Computed properties of TaCrNb2C4 (C2/m)

TaCrNb2C4 was built from TiCrNb2C4 (C2/m; itself made from VNbC2 by substitution) by replacing Ti by Ta.

Structure relaxed by PBEsol in the program VASP. Also run on that structure: r2SCAN (VASP) and MS1 (VASP). Relaxed separately: the machine-learned potential MACE-MPA-0.

Computing times, on virtual CPUs of a shared Intel Xeon server
Method | k-points | One run
PBEsol (VASP) | 12×12×7 | not given
r2SCAN (VASP) | 12×12×7 | not given
MS1 (VASP) | 12×12×7 | not given
MACE-MPA-0 | n/a | under 1 s on 1 CPU
PBEsol+DMFT (w2dynamics) | 12×12×6 | 28 min on 8 CPUs
One run is the wall time to compute the 8-atom cell from scratch, at fixed geometry with those k-points, plus any analysis of its bands, orbitals and charges, which differs between methods. DMFT's k-points and times are for primitive cells, which can have fewer atoms, and one run covers its bands and all the iterations of its loop.

The formation energy's elemental references include diamond-cubic C. MS1 is a meta-GGA “made simple”, with one fitted parameter. The density of states is a broadened average over interpolated bands, and can be 20% or more from the value at the Fermi level itself. The spins were started parallel, and another order may lie lower.

The crystal is monoclinic (C2/m). Its primitive cell in POSCAR format:
TaCrNb2C4
1.0
5.091 -1.5568 0.0032
5.091 1.5568 0.0032
-0.9341 0 5.2753
C Ta Cr Nb
4 1 1 2
Direct
0.6222 0.6222 0.3671
0.3778 0.3778 0.6329
0.1194 0.1194 0.8802
0.8806 0.8806 0.1198
0 0 0.5
0.5 0.5 0
0.7539 0.7539 0.7563
0.2461 0.2461 0.2437

Formation energy (eV/atom): PBEsol gives −0.424, MACE-MPA-0 gives −0.391
Spin moment per atom (μB): PBEsol gives 0.18, r2SCAN gives 0.23, MS1 gives 0.23
Volume per atom (Å³): PBEsol gives 10.45, MACE-MPA-0 gives 10.71
Bulk modulus (GPa): MACE-MPA-0 gives 303
Density of states at E_F (states/eV per atom): PBEsol gives 0.35, r2SCAN gives 0.31, MS1 gives 0.32

It has no band gap in PBEsol, and the states at the Fermi level are mainly Cr d and Nb d. Dynamical mean-field theory (PBEsol+DMFT in w2dynamics; U = 4.5 eV and J = 0.7 eV on Cr d; U = 3 eV and J = 0.48 eV on Nb d) describes the paramagnet at 600 K. Such results depend on U and J. The paramagnet is a metal whose quasiparticles are damped, so its mass enhancement is rough. It has a mass enhancement of 2.1 and unscreened d moments of up to 1.2 μB.

At 0 K, MACE-MPA-0 finds it unstable, with imaginary vibration at the zone centre (down to 89i cm⁻¹).